Relaxed structures: MgGeN2

In MgGeN2, a fraction x of the Ge atoms was replaced by Sn. Every composition used one cell of 16 atoms with 4 of these sites, and the atoms and the lattice relaxed.

Mg2SnGeN4 (Pc), relaxed in r2SCAN:
{"group": "Pc", "cell": {"a": 5.328, "b": 5.713, "c": 8.576, "beta": 128.29}, "sites": [["Ge", "2a", 0.1171, 0.3277, 0.1252], ["Mg", "2a", 0.6234, 0.3417, 0.6249], ["Mg", "2a", 0.8743, 0.1738, 0.3768], ["N", "2a", 0.2311, 0.3624, 0.6271], ["N", "2a", 0.4596, 0.1751, 0.356], ["N", "2a", 0.7651, 0.3208, 0.1229], ["N", "2a", 0.9991, 0.1795, 0.8941], ["Sn", "2a", 0.3676, 0.1712, 0.8731]]}
